Relaxed structures from a DFT study of As on Mg's site in MgF2 (P42/mnm)

They can include metastable forms and reference structures, such as a clean host or a free molecule. Learned potentials proposed many of the starting structures, and made any amorphous part.

A periodic cell (AsF128Mg63, charge -2, atomic moments summing to 0.5 μB), relaxed in r2SCAN:
192
Lattice="-9.2388 -9.2388 0 9.2388 -9.2388 0 0 -9.2388 12.1788" pbc="T T T"
F 3.2 -15.274 0.009
Mg 0.017 -13.881 0
F -5.915 -10.799 0.031
F 7.717 -10.688 0.009
F -3.214 -7.854 0.024
F 1.442 -3.305 0.008
As 0.599 -17.574 0.188
Mg -2.363 -16.131 1.527
F -3.735 -14.747 1.519
F -5.519 -12.989 1.545
F 3.682 -12.953 1.523
F -0.93 -12.903 1.508
Mg -6.915 -11.613 1.54
Mg -2.347 -11.511 1.503
Mg 2.299 -11.546 1.52
Mg 6.953 -11.52 1.502
F 5.485 -10.156 1.54
F -3.726 -10.107 1.487
F 0.899 -10.145 1.513
F -0.907 -8.319 1.52
F 3.691 -8.329 1.506
Mg -2.325 -6.931 1.516
Mg 2.305 -6.926 1.513
F 0.88 -5.567 1.513
F -3.733 -5.543 1.527
F -0.918 -3.737 1.546
Mg 2.233 -16.148 1.605
F 0.948 -14.611 1.596
F -5.521 -8.273 1.58
F -1.056 -17.465 1.81
F -8.287 -10.406 1.897
Mg 0.004 -18.497 3.049
Mg 4.615 -13.847 3.035
F 6.012 -12.464 3.037
F -3.224 -12.444 3.042
F -1.416 -10.619 3.033
F 3.206 -10.622 3.041
Mg -4.623 -9.236 3.03
Mg -0.008 -9.232 3.036
Mg 4.61 -9.228 3.032
F 1.401 -7.845 3.033
F -1.413 -6.023 3.046
F 3.214 -6.022 3.046
Mg 0.001 -4.636 3.043
F -3.313 -17.007 3.073
F -1.458 -15.157 3.061
F 3.212 -15.227 3.087
Mg -4.619 -13.858 3.062
Mg -0.032 -13.795 3.06
F -7.74 -12.621 3.104
F 1.377 -12.4 3.067
F -5.935 -10.701 3.078
F 7.79 -10.632 3.087
F -3.211 -7.841 3.056
F 1.392 -17.064 3.222
Mg -2.296 -16.163 4.544
F 0.907 -19.42 4.627
F -0.924 -17.57 4.609
F 3.727 -17.545 4.576
Mg 2.319 -16.136 4.613
F -3.707 -14.76 4.58
F 5.519 -14.762 4.559
F 0.911 -14.718 4.578
F -5.505 -12.949 4.591
F -0.909 -12.897 4.586
F 3.713 -12.923 4.56
F 8.337 -12.947 4.562
Mg -6.928 -11.557 4.553
Mg -2.323 -11.527 4.559
Mg 2.312 -11.524 4.577
Mg 6.927 -11.546 4.557
F -3.701 -10.128 4.57
F 0.902 -10.136 4.554
F 5.514 -10.146 4.557
F -0.91 -8.318 4.552
F 3.694 -8.327 4.558
Mg -2.319 -6.925 4.572
Mg 2.304 -6.929 4.554
F 0.877 -5.573 4.577
F -1.4 -19.874 6.09
Mg -4.607 -18.46 6.063
Mg 0.014 -18.478 6.084
Mg 4.609 -18.466 6.082
F -3.204 -17.059 6.072
F 1.409 -17.07 6.109
F 6.005 -17.064 6.088
F -6.023 -15.245 6.068
F -1.393 -15.221 6.057
F 3.215 -15.228 6.117
F 7.816 -15.233 6.08
Mg -4.612 -13.857 6.094
Mg 0.011 -13.827 6.092
Mg 4.623 -13.839 6.075
F -7.82 -12.482 6.09
F -3.218 -12.455 6.078
F 6.037 -12.462 6.071
F 1.418 -12.444 6.093
F -6.022 -10.637 6.08
F -1.415 -10.628 6.07
F 3.227 -10.616 6.084
Mg -0.005 -9.233 6.081
F 1.415 -7.845 6.059
Mg -0.004 -4.619 6.082
F -3.686 -19.403 7.548
F -0.906 -8.301 7.527
F -0.879 -22.151 7.596
Mg -2.296 -20.794 7.598
Mg 2.311 -20.782 7.598
F 0.904 -19.395 7.619
F 3.657 -17.585 7.588
F -5.484 -17.54 7.571
F -0.851 -17.535 7.583
Mg -6.931 -16.169 7.579
Mg 2.297 -16.163 7.623
Mg 6.932 -16.166 7.627
Mg -2.254 -16.136 7.573
F -8.352 -14.778 7.592
F -3.693 -14.763 7.605
F 0.879 -14.796 7.594
F 5.524 -14.739 7.575
F -5.505 -12.916 7.596
F -0.908 -12.942 7.601
F 3.744 -12.911 7.582
Mg -2.325 -11.542 7.6
Mg 2.32 -11.515 7.635
F -3.736 -10.14 7.594
F 0.914 -10.145 7.553
F -3.032 -17.161 9.018
F -6.041 -15.162 9.038
Mg 0.002 -23.095 9.13
F -3.208 -21.689 9.121
F 1.402 -21.691 9.119
F -1.413 -19.859 9.127
F 3.203 -19.869 9.124
Mg -4.524 -18.472 9.068
Mg -0.011 -18.464 9.128
Mg 4.598 -18.458 9.121
F -7.782 -17.076 9.078
F 1.397 -17.078 9.142
F 5.822 -16.942 9.062
F 3.211 -15.253 9.127
F -1.399 -15.238 9.131
F 7.742 -15.112 9.093
Mg 4.619 -13.85 9.108
Mg -4.604 -13.827 9.124
Mg 0.01 -13.848 9.133
F 1.521 -12.606 9.066
F -3.223 -12.45 9.13
F -1.449 -10.647 9.054
F 3.3 -10.626 9.12
Mg -0.004 -9.257 9.162
F 8.042 -17.463 10.154
F 0.881 -10.455 10.296
F -5.059 -17.205 10.405
F 0.952 -23.991 10.622
F 3.688 -22.193 10.648
Mg 2.306 -20.782 10.649
F 0.9 -19.384 10.648
F 5.488 -19.384 10.616
Mg -6.796 -16.165 10.572
Mg -2.355 -16.195 10.635
Mg 6.864 -16.129 10.625
F -3.727 -14.773 10.631
F -0.911 -12.961 10.632
F 3.72 -12.96 10.63
F -0.894 -22.161 10.66
Mg -2.326 -20.774 10.656
F -3.73 -19.379 10.654
F -0.904 -17.555 10.658
F 3.676 -17.573 10.665
Mg 2.303 -16.16 10.659
F 0.888 -14.794 10.659
F 5.498 -14.734 10.659
Mg 2.315 -11.572 10.656
Mg -2.262 -11.49 10.661
F -6.881 -17.902 11.5
Mg -4.784 -18.385 12.109
F -1.443 -24.459 12.176
F -3.224 -21.693 12.171
F 1.39 -21.679 12.166
F -1.407 -19.859 12.166
F 3.21 -19.872 12.176
Mg -0.009 -18.469 12.172
Mg 4.645 -18.489 12.168
F 1.396 -17.083 12.177
F 5.971 -17.034 12.175
F -1.427 -15.259 12.163
F 3.207 -15.249 12.175
Mg -4.635 -13.871 12.173
Mg -0.028 -13.842 12.172
Mg 4.599 -13.834 12.174
F -3.26 -12.498 12.169

A periodic cell (AsF128Mg63, charge -2, atomic moments summing to 0.6 μB), relaxed in r2SCAN:
192
Lattice="-9.2388 -9.2388 0 9.2388 -9.2388 0 0 -9.2388 12.1788" pbc="T T T"
Mg 0.013 -13.898 0.003
F -3.216 -12.447 0.007
F -5.962 -10.683 0.003
As 8.447 -9.991 0.043
Mg -4.64 -9.229 0.004
Mg 0.011 -9.246 0.002
Mg 4.75 -9.181 0.012
F -3.209 -7.839 0
F 1.399 -7.845 0.008
F -5.988 -6 0.01
F -1.385 -6.034 -0.001
Mg -4.625 -4.635 0.002
Mg 0.009 -4.617 0.002
F 1.394 -3.21 0.015
F 6.892 -8.945 0.376
Mg -2.337 -16.217 1.462
Mg 2.253 -16.232 1.52
F 0.922 -14.743 1.548
F -5.498 -12.991 1.512
F -0.891 -12.924 1.502
F 3.73 -12.94 1.534
Mg -6.851 -11.588 1.547
Mg -2.304 -11.554 1.521
Mg 2.337 -11.54 1.517
F 0.919 -10.15 1.522
F -3.671 -10.132 1.516
F 3.706 -8.356 1.537
F -5.49 -8.331 1.549
F -0.9 -8.332 1.524
Mg -2.3 -6.933 1.525
Mg 2.333 -6.938 1.52
F 0.911 -5.56 1.521
F -3.685 -5.529 1.529
F -3.667 -14.709 1.581
Mg 6.889 -11.614 1.555
F 5.355 -10.34 1.618
F -0.921 -3.772 1.557
F -8.083 -10.262 1.933
F -0.798 -17.161 2
Mg 0.047 -18.462 3.042
F -3.285 -17.079 3.034
F 3.23 -15.258 3.039
Mg -0.02 -13.863 3.04
Mg 4.613 -13.878 3.042
F 1.394 -12.459 3.038
F -1.385 -10.636 3.039
Mg 0.012 -9.243 3.047
F -3.199 -7.843 3.049
F 1.407 -7.844 3.048
F 1.509 -17.102 3.138
F -1.535 -15.071 3.115
Mg -4.599 -13.858 3.069
F -7.744 -12.585 3.085
F 6.037 -12.519 3.1
F -3.214 -12.435 3.065
F -5.845 -10.752 3.108
F 3.165 -10.629 3.085
F 7.805 -10.63 3.084
Mg 4.594 -9.266 3.063
Mg -4.598 -9.248 3.052
F -1.384 -6.036 3.058
F 3.225 -6.026 3.052
Mg 0.027 -4.641 3.057
Mg -2.297 -16.183 4.522
F 0.926 -19.413 4.637
F -0.903 -17.571 4.642
F 3.751 -17.564 4.584
Mg 2.342 -16.158 4.58
F -3.737 -14.798 4.601
F 0.917 -14.765 4.569
F 5.525 -14.785 4.566
F -5.517 -12.975 4.602
F 3.705 -12.953 4.561
F -0.873 -12.905 4.585
F 8.354 -12.947 4.572
Mg -6.916 -11.556 4.559
Mg 2.288 -11.565 4.577
Mg -2.293 -11.544 4.568
Mg 6.948 -11.54 4.58
F 0.897 -10.155 4.574
F 5.515 -10.165 4.587
F -3.656 -10.124 4.587
F -0.904 -8.33 4.562
F 3.698 -8.339 4.584
Mg -2.305 -6.935 4.576
Mg 2.32 -6.932 4.574
F 0.903 -5.563 4.589
F -1.386 -19.875 6.104
Mg -4.62 -18.478 6.094
Mg 0.022 -18.475 6.1
F -3.221 -17.078 6.077
F 1.421 -17.072 6.105
F 6.018 -17.067 6.095
F -6.02 -15.267 6.105
F -1.407 -15.256 6.083
F 3.233 -15.249 6.098
F 7.832 -15.24 6.083
Mg -9.232 -13.857 6.096
Mg -4.613 -13.875 6.103
Mg 0 -13.87 6.082
Mg 4.63 -13.846 6.072
F -7.818 -12.476 6.095
F -3.212 -12.47 6.084
F 1.402 -12.47 6.099
F 6.034 -12.453 6.09
F -5.994 -10.657 6.094
F -1.399 -10.642 6.086
F 3.218 -10.643 6.086
Mg -4.606 -9.245 6.092
Mg -0.003 -9.236 6.097
F 1.406 -7.84 6.084
F -0.882 -22.148 7.601
Mg -2.292 -20.768 7.61
Mg 2.319 -20.797 7.608
F -3.674 -19.36 7.596
F 0.924 -19.39 7.625
F -5.52 -17.572 7.613
F -0.899 -17.573 7.623
F 3.687 -17.589 7.594
Mg -6.93 -16.172 7.622
Mg -2.302 -16.178 7.593
Mg 2.325 -16.167 7.615
Mg 6.925 -16.155 7.621
F -8.323 -14.756 7.611
F -3.706 -14.784 7.622
F 0.908 -14.796 7.594
F 5.521 -14.734 7.582
F -5.524 -12.964 7.619
F -0.906 -12.972 7.606
F 3.705 -12.936 7.564
Mg -2.31 -11.562 7.599
Mg 2.298 -11.533 7.623
F -3.712 -10.152 7.608
F 0.914 -10.143 7.576
F -0.921 -8.312 7.561
Mg 0.001 -23.083 9.135
F 1.406 -21.687 9.138
F -3.236 -21.632 9.102
F -1.383 -19.871 9.144
F 3.224 -19.89 9.116
Mg -4.602 -18.486 9.135
Mg 0.015 -18.479 9.14
Mg 4.605 -18.473 9.128
F -7.826 -17.064 9.098
F -3.201 -17.085 9.125
F 1.399 -17.07 9.133
F 5.883 -16.981 9.086
F -6.015 -15.264 9.143
F -1.385 -15.279 9.121
F 3.233 -15.257 9.134
F 7.778 -15.135 9.064
Mg -4.622 -13.876 9.144
Mg 0.023 -13.881 9.124
Mg 4.599 -13.801 9.094
F 1.474 -12.559 9.101
F -3.222 -12.484 9.118
F -1.41 -10.667 9.06
F 3.332 -10.713 9.096
Mg -0.012 -9.221 9.164
F 8.166 -17.388 10.301
F 1.041 -10.268 10.341
F 5.598 -14.576 10.55
F 0.92 -23.979 10.632
F 5.507 -19.401 10.613
F -5.494 -17.567 10.632
F 3.641 -17.634 10.636
Mg 6.853 -16.079 10.617
F -0.91 -13.007 10.627
Mg -2.297 -11.568 10.637
F -0.898 -22.169 10.664
F 3.723 -22.184 10.653
Mg -2.311 -20.794 10.66
Mg 2.338 -20.775 10.665
F -3.678 -19.37 10.666
F 0.923 -19.386 10.658
F -0.898 -17.569 10.66
Mg -6.961 -16.206 10.678
Mg -2.302 -16.173 10.652
Mg 2.326 -16.18 10.663
F -3.694 -14.777 10.652
F 0.913 -14.794 10.661
F 3.707 -12.968 10.672
Mg 2.347 -11.564 10.653
F 5.522 -16.533 12.041
F -1.435 -24.477 12.152
F 1.416 -21.698 12.177
F -1.389 -19.873 12.176
F 3.244 -19.858 12.173
F -7.748 -17.016 12.172
F 3.185 -15.231 12.176
Mg 4.673 -13.921 12.174
F -3.226 -12.503 12.166

A periodic cell (AsF52Mg25, charge -2, atomic moments summing to 0.5 μB), relaxed in r2SCAN:
78
Lattice="9.2388 0 -3.0447 0 4.6194 -9.1341 4.6194 9.2388 0" pbc="T T T"
Mg 6.944 6.937 -10.658
F 8.367 10.09 -10.676
F 10.175 12.995 -10.673
F 10.2 8.398 -10.591
Mg 11.593 11.593 -10.646
F 8.28 5.639 -10.47
Mg 4.637 4.613 -9.132
Mg 9.195 4.674 -9.14
F 5.974 6.072 -9.107
F 10.672 6.06 -9.111
F 3.264 7.892 -9.133
F 7.801 7.909 -9.11
Mg 4.625 9.273 -9.123
Mg 9.234 9.278 -9.109
F 6.102 10.541 -9.12
F 10.642 10.662 -9.122
F 8.173 12.206 -9.109
F 12.38 12.52 -9.07
F 1.458 6.323 -8.985
F 12.957 10.204 -7.662
F 5.574 3.814 -7.595
F 3.709 5.553 -7.605
F 8.341 5.605 -7.577
Mg 11.514 6.932 -7.591
Mg 6.923 6.96 -7.608
F 5.496 8.313 -7.588
F 10.113 8.338 -7.602
F 3.728 10.145 -7.569
F 8.284 10.098 -7.595
Mg 6.943 11.581 -7.638
Mg 11.535 11.577 -7.584
Mg 2.39 7.038 -7.532
F 0.918 3.453 -7.092
F 12.33 7.879 -6.155
F 10.415 10.798 -6.175
F 3.299 3.213 -6.089
F 7.759 3.349 -6.09
Mg 4.622 4.652 -6.088
Mg 9.229 4.651 -6.081
F 6.018 6.046 -6.074
F 10.636 6.026 -6.066
F 7.82 7.857 -6.064
Mg 9.205 9.271 -6.073
F 6.157 10.506 -6.055
F 3.256 7.874 -6.02
Mg 4.667 9.267 -6.049
F 12.509 10.201 -5.013
Mg 2.305 2.364 -4.614
Mg 6.829 2.376 -4.582
F 5.457 3.724 -4.574
F 10.149 3.718 -4.587
F 8.396 5.581 -4.572
Mg 11.572 6.976 -4.556
F 10.107 8.34 -4.571
F 0.914 3.772 -4.503
F 3.72 5.564 -4.55
Mg 6.935 6.931 -4.538
F 5.523 8.316 -4.546
F 8.326 10.165 -4.524
F 1.387 1.477 -3.152
F 3.228 3.238 -3.051
F 7.829 3.237 -3.074
F 6.247 5.742 -3.143
F 5.953 1.475 -3.032
Mg 4.633 4.633 -3.027
Mg 9.266 4.59 -3.048
F 10.625 6 -3.029
F 12.408 7.734 -3.041
F 7.856 7.835 -3.015
Mg 4.555 9.271 -2.983
Mg 9.253 9.259 -3.036
F 5.272 7.554 -2.029
F 3.73 0.945 -1.506
Mg 2.287 2.316 -1.548
F 5.526 3.711 -1.505
F 3.679 5.489 -1.534
Mg 7.001 6.836 -1.509
As 5.571 9.06 -0.599

A periodic cell (AsF128Mg63, charge -4, atomic moments summing to 0.5 μB), relaxed in r2SCAN:
192
Lattice="-9.2388 -9.2388 0 9.2388 -9.2388 0 0 -9.2388 12.1788" pbc="T T T"
F -1.578 -15.098 0.005
Mg -4.666 -13.777 -0.001
F -3.148 -12.503 0.001
F 1.413 -12.482 0.004
F 5.981 -12.493 0
F 7.747 -10.698 0.011
F -1.366 -10.637 0.003
F 3.193 -10.648 0.002
Mg -4.654 -9.256 0.004
Mg 4.63 -9.261 0.005
F -3.133 -7.899 0
F 1.419 -7.859 0.005
F 5.948 -7.806 0.002
F -5.99 -6.033 0.019
F 3.214 -6.02 0.005
Mg -4.626 -4.651 0.007
Mg -0.015 -4.626 -0.001
F 1.488 -3.39 0
As -7.517 -9.258 0.188
Mg 2.16 -16.246 1.477
Mg -2.331 -16.132 1.514
F -3.766 -14.76 1.537
F -0.859 -12.933 1.528
F 3.712 -12.949 1.543
Mg -2.273 -11.579 1.518
Mg 2.296 -11.583 1.541
Mg -6.973 -11.525 1.493
Mg 6.985 -11.513 1.523
F 0.919 -10.151 1.526
F 5.461 -10.183 1.533
F -0.878 -8.337 1.54
F 3.687 -8.345 1.527
Mg -2.313 -6.957 1.536
Mg 2.325 -6.924 1.534
F 0.881 -5.598 1.518
F -3.684 -5.545 1.534
F -0.994 -3.836 1.527
F -5.563 -13.018 1.594
F -3.595 -10.127 1.583
F -5.245 -8.16 1.616
F -1.047 -17.455 1.752
F 1.112 -14.528 1.805
F -8.704 -11.081 2.204
Mg 0.069 -18.565 2.785
Mg 4.619 -13.884 3.037
Mg 0.034 -4.609 3.033
F -3.323 -17.009 3.078
F 3.259 -15.273 3.094
F -1.461 -15.138 3.078
Mg -4.637 -13.864 3.08
Mg -0.021 -13.782 3.107
F -3.193 -12.475 3.06
F 6.015 -12.483 3.056
F 1.359 -12.339 3.134
F -5.971 -10.667 3.064
F -1.366 -10.658 3.075
F 3.212 -10.626 3.061
F 7.606 -10.501 3.114
Mg 0.013 -9.25 3.063
Mg -4.587 -9.239 3.053
Mg 4.627 -9.241 3.05
F -3.127 -7.873 3.117
F 1.412 -7.863 3.052
F 3.224 -6.061 3.093
F -1.384 -6.028 3.063
F 1.368 -17.053 3.152
F -7.558 -12.859 3.237
Mg -2.283 -16.182 4.536
F 8.35 -12.922 4.548
Mg -6.926 -11.572 4.535
F 0.94 -19.405 4.599
F 3.736 -17.555 4.587
F -0.911 -17.547 4.589
Mg 2.309 -16.148 4.559
F -3.711 -14.783 4.603
F 5.546 -14.768 4.579
F 0.912 -14.722 4.623
F -5.428 -12.913 4.644
F -0.909 -12.904 4.637
F 3.721 -12.934 4.567
Mg -2.322 -11.544 4.582
Mg 2.33 -11.517 4.615
Mg 6.912 -11.531 4.562
F 5.46 -10.172 4.61
F -3.697 -10.149 4.591
F 0.924 -10.12 4.602
F -0.883 -8.32 4.592
F 3.682 -8.345 4.588
Mg -2.279 -6.917 4.592
Mg 2.293 -6.945 4.595
F 0.828 -5.64 4.605
Mg 0.012 -18.471 6.019
F -1.411 -19.867 6.093
Mg -4.627 -18.462 6.103
Mg 4.614 -18.465 6.087
F -3.213 -17.074 6.083
F 1.425 -17.076 6.086
F 6.029 -17.075 6.106
F -6.025 -15.257 6.102
F -1.409 -15.228 6.079
F 3.221 -15.245 6.102
F 7.817 -15.227 6.109
Mg -4.604 -13.878 6.121
Mg 4.626 -13.853 6.077
Mg 0.01 -13.843 6.125
F -7.812 -12.477 6.093
F -3.201 -12.477 6.109
F 1.419 -12.457 6.113
F 6.037 -12.464 6.079
F -6.006 -10.637 6.07
F -1.427 -10.623 6.096
F 3.22 -10.627 6.133
Mg -0.006 -9.228 6.127
F 1.415 -7.847 6.118
Mg 0.006 -4.612 6.064
F -0.909 -22.153 7.554
Mg -2.312 -20.778 7.604
Mg 2.336 -20.76 7.582
F -3.691 -19.385 7.595
F 0.934 -19.359 7.568
F -5.506 -17.559 7.605
F -0.871 -17.563 7.584
F 3.692 -17.578 7.605
Mg -2.267 -16.163 7.587
Mg 2.3 -16.181 7.603
Mg 6.934 -16.157 7.645
F 0.854 -14.851 7.593
F -8.343 -14.755 7.571
F -3.68 -14.773 7.62
F 5.518 -14.763 7.591
F -5.511 -12.942 7.628
F -0.903 -12.936 7.636
F 3.773 -12.908 7.567
Mg -2.343 -11.556 7.622
F -3.765 -10.166 7.588
F 0.899 -10.156 7.559
F -0.915 -8.302 7.598
Mg -6.937 -16.165 7.659
Mg 2.295 -11.54 7.685
F 1.58 -12.746 9.004
Mg -0.01 -23.03 9.081
F -3.194 -21.706 9.125
F 1.358 -21.579 9.055
F -1.358 -19.9 9.112
F 3.219 -19.867 9.132
Mg -4.574 -18.467 9.132
Mg 0.023 -18.494 9.106
Mg 4.624 -18.476 9.138
F -7.838 -17.11 9.108
F -3.124 -17.107 9.067
F 1.418 -17.101 9.136
F 5.93 -17.016 9.108
F -5.97 -15.286 9.097
F -1.383 -15.267 9.126
F 3.219 -15.288 9.104
F 7.781 -15.145 9.108
Mg 0.031 -13.866 9.15
Mg 4.593 -13.848 9.117
F -3.228 -12.488 9.144
F -1.595 -10.552 9.064
F 3.277 -10.636 9.144
Mg -4.621 -13.893 9.159
Mg -0.042 -9.266 9.234
F 0.665 -10.775 10.077
F 1.136 -23.774 10.37
F 8.213 -17.45 10.436
Mg 2.296 -20.825 10.648
F -3.587 -19.354 10.604
F 5.476 -19.41 10.648
F -0.874 -17.578 10.633
F -5.271 -17.403 10.567
Mg -2.31 -16.201 10.648
F 5.473 -14.758 10.645
F -0.938 -13.013 10.64
F 3.665 -13.006 10.591
F -0.855 -22.181 10.66
F 3.712 -22.192 10.65
Mg -2.27 -20.815 10.667
F 0.923 -19.389 10.654
F 3.689 -17.581 10.661
Mg 2.324 -16.163 10.659
Mg 6.913 -16.132 10.678
F -3.683 -14.788 10.66
F 0.875 -14.846 10.664
Mg -2.259 -11.51 10.678
Mg -7.052 -16.301 10.774
Mg 2.311 -11.412 10.781
F 0.791 -25.156 12.166
Mg 0.159 -23.319 12.171
F -5.418 -20.337 12.176
Mg 0.012 -18.479 12.177
F -1.389 -15.305 12.174

A periodic cell (AsF52Mg25, charge -4, atomic moments summing to 0.5 μB), relaxed in r2SCAN:
78
Lattice="9.2388 0 -3.0447 0 4.6194 -9.1341 4.6194 9.2388 0" pbc="T T T"
Mg 6.831 7.028 -10.609
F 10.1 8.381 -10.625
F 8.264 10.137 -10.614
Mg 11.534 11.59 -10.588
F 10.079 12.974 -10.526
F 8.317 5.995 -10.297
Mg 9.18 4.629 -9.355
Mg 4.496 4.655 -9.097
F 5.908 6.069 -9.088
F 10.603 6.114 -9.079
F 1.504 6.157 -9.148
Mg 9.192 9.28 -9.115
Mg 4.525 9.445 -9.15
F 10.6 10.661 -9.068
F 7.854 12.399 -9.109
F 3.289 7.85 -9.023
F 7.681 8.043 -9.031
F 7.81 3.228 -8.948
F 6.223 10.46 -8.797
F 5.463 3.725 -7.601
F 8.294 5.592 -7.638
Mg 2.244 6.923 -7.606
Mg 6.876 6.957 -7.619
Mg 11.51 6.96 -7.624
F 10.136 8.387 -7.613
F 12.91 10.138 -7.578
F 3.692 5.53 -7.513
F 5.461 8.311 -7.528
F 3.632 10.082 -7.478
F 8.43 10.207 -7.537
Mg 11.525 11.547 -7.53
Mg 7.035 11.576 -7.505
F 1.403 3.832 -7.152
Mg 9.204 4.646 -6.159
F 10.526 6.111 -6.169
F 7.635 3.46 -6.118
F 6.022 6.034 -6.087
F 3.194 7.84 -6.07
F 7.827 7.889 -6.138
Mg 9.237 9.262 -6.058
Mg 4.636 4.63 -6.027
Mg 4.612 9.227 -6.006
F 6.057 10.601 -6.02
F 10.56 10.708 -6.034
F 3.428 3.09 -5.947
F 8.326 1.387 -4.922
F 8.398 5.59 -4.659
F 10.028 3.71 -4.589
Mg 11.52 6.885 -4.558
Mg 7.006 7 -4.584
F 5.545 8.311 -4.561
F 10.105 8.325 -4.631
Mg 2.301 2.32 -4.534
Mg 6.873 2.427 -4.523
F 0.913 3.742 -4.54
F 5.466 3.747 -4.495
F 3.676 5.548 -4.539
F 8.3 10.083 -4.515
F 6.271 5.829 -3.311
F 3.214 7.817 -3.154
F 1.388 1.503 -3.069
F 3.294 3.159 -3.09
Mg 9.166 4.651 -3.059
F 8.075 7.687 -3.114
F 5.968 1.458 -3.021
F 7.712 3.356 -2.997
As 12.979 8.318 -3.023
Mg 9.28 9.193 -3.006
Mg 4.561 4.764 -2.925
F 10.482 6.042 -2.937
Mg 4.598 9.233 -2.74
F 6.097 8.477 -1.937
F 3.006 5.043 -1.568
F 3.732 0.955 -1.534
Mg 2.297 2.382 -1.508
F 5.422 3.724 -1.465
F 4.92 6.16 -1.539
Mg 6.768 6.812 -1.477

A periodic cell (AsF52Mg25, charge -4, atomic moments summing to 0.5 μB), relaxed in r2SCAN:
78
Lattice="9.2388 0 -3.0447 0 4.6194 -9.1341 4.6194 9.2388 0" pbc="T T T"
F 8.314 10.221 -10.668
Mg 6.785 6.912 -10.633
Mg 11.542 11.626 -10.63
F 10.072 12.993 -10.615
F 10.193 8.534 -10.538
F 7.656 5.352 -10.11
Mg 9.201 4.651 -9.329
Mg 4.441 4.654 -9.143
F 3.245 7.916 -9.054
F 7.794 7.877 -9.144
Mg 4.611 9.309 -9.102
Mg 9.159 9.349 -9.103
F 6.064 10.637 -9.112
F 10.605 10.701 -9.098
F 12.526 12.342 -9.061
F 10.576 6.066 -9.013
F 5.715 6.234 -8.947
F 8.239 12.023 -8.772
F 5.658 3.889 -7.635
F 8.302 5.567 -7.568
Mg 2.207 6.937 -7.602
Mg 6.911 6.949 -7.608
Mg 11.537 6.938 -7.619
F 10.166 8.399 -7.606
F 12.921 10.138 -7.632
F 3.691 10.153 -7.559
Mg 11.543 11.571 -7.58
F 3.608 5.475 -7.52
F 5.566 8.428 -7.547
F 8.167 9.914 -7.503
Mg 6.936 11.442 -7.523
F 5.649 12.764 -7.346
F 10.326 10.877 -6.239
F 7.865 3.25 -6.073
Mg 4.648 4.589 -6.102
Mg 9.261 4.679 -6.132
F 5.985 6.058 -6.069
F 10.605 6.112 -6.087
F 3.223 7.821 -6.094
F 7.863 7.797 -6.059
F 3.31 3.15 -6.036
Mg 4.596 9.242 -6.032
Mg 9.258 9.249 -6.044
F 6.041 10.57 -5.991
F 12.272 9.93 -5.179
Mg 2.301 2.365 -4.571
F 5.548 3.72 -4.569
F 0.904 3.761 -4.583
F 10.26 3.925 -4.649
F 3.713 5.518 -4.604
F 8.319 5.518 -4.604
F 5.524 8.314 -4.564
F 10.133 8.35 -4.561
Mg 7.035 2.32 -4.524
Mg 6.918 6.917 -4.546
Mg 11.625 7.034 -4.547
F 8.323 10.162 -4.546
F 1.44 1.393 -3.161
F 3.238 7.726 -3.152
F 7.935 7.797 -3.167
As 9.72 1.327 -3.095
F 6.08 1.41 -3.13
F 3.166 3.357 -3.123
F 6.105 5.92 -3.106
F 7.652 3.444 -2.979
Mg 9.251 4.619 -3.041
Mg 4.638 4.664 -3.044
F 10.588 6.058 -3.03
F 12.378 7.77 -2.988
Mg 9.234 9.305 -3.007
Mg 4.614 9.254 -2.877
F 5.329 7.906 -1.801
F 4.119 1.478 -1.739
Mg 2.332 2.299 -1.534
F 5.496 3.785 -1.491
F 3.682 5.529 -1.522
Mg 7.009 7.142 -1.429
F 7.453 8.995 -1.063

A periodic cell (AsF52Mg25, charge +3), relaxed in HSE06:
78
Lattice="9.2388 0 -3.0447 0 4.6194 -9.1341 4.6194 9.2388 0" pbc="T T T"
F 8.407 5.45 -10.906
Mg 6.781 7.069 -10.656
F 10.199 8.259 -10.676
F 10.175 12.94 -10.677
F 8.416 10.058 -10.624
Mg 11.438 11.457 -10.541
F 6.066 6.001 -9.18
F 10.612 5.978 -9.204
F 7.885 7.737 -9.18
F 3.177 7.805 -9.15
F 7.847 12.443 -9.154
F 12.474 12.501 -9.19
Mg 4.657 4.614 -9.143
F 1.226 5.843 -9.137
Mg 9.3 9.119 -9.108
Mg 4.582 9.277 -9.147
F 6.03 10.672 -9.147
F 10.634 10.59 -9.046
Mg 9.238 4.616 -8.937
F 5.459 13.022 -7.866
F 3.682 5.534 -7.668
F 5.518 8.344 -7.674
F 12.976 10.204 -7.669
F 5.531 3.707 -7.602
Mg 6.921 6.934 -7.6
F 10.179 8.273 -7.573
F 8.394 10.048 -7.614
F 3.691 10.197 -7.645
Mg 7.096 11.416 -7.644
Mg 11.541 11.558 -7.568
F 8.293 5.496 -7.543
Mg 2.438 7.006 -7.528
F 3.163 3.261 -6.159
Mg 4.655 9.275 -6.156
F 6.01 10.707 -6.17
Mg 4.59 4.662 -6.119
F 5.999 6.04 -6.096
F 10.619 5.971 -6.143
F 7.864 7.817 -6.083
Mg 9.273 9.196 -6.059
F 7.853 3.15 -6.009
Mg 9.208 4.582 -6.022
F 3.243 7.886 -6.035
F 10.7 10.597 -6.019
Mg 11.426 6.851 -4.65
Mg 2.322 2.3 -4.61
F 5.469 3.81 -4.564
F 3.684 5.585 -4.605
Mg 2.312 6.929 -4.567
Mg 6.941 6.923 -4.578
F 5.57 8.362 -4.635
F 8.332 10.15 -4.576
Mg 6.767 2.442 -4.535
F 0.887 3.653 -4.508
F 10.172 3.661 -4.533
F 8.345 5.514 -4.504
F 10.181 8.323 -4.51
F 8.4 0.835 -4.312
Mg 4.626 9.242 -3.24
F 3.228 3.267 -3.131
Mg 4.562 4.738 -3.07
F 1.389 1.357 -2.989
F 6.016 1.413 -3.024
F 7.833 3.185 -3.031
Mg 9.281 4.58 -3.031
F 5.979 6.119 -2.998
F 10.686 6.053 -3.028
F 3.25 7.88 -2.974
F 7.798 7.856 -2.998
F 12.637 8.017 -3.04
Mg 9.205 9.244 -3.035
Mg 2.424 2.4 -1.637
F 5.447 3.799 -1.554
F 3.689 0.918 -1.501
F 3.664 5.598 -1.501
Mg 7.082 6.788 -1.522
F 5.456 8.405 -1.274
As 0.005 0 -0.002
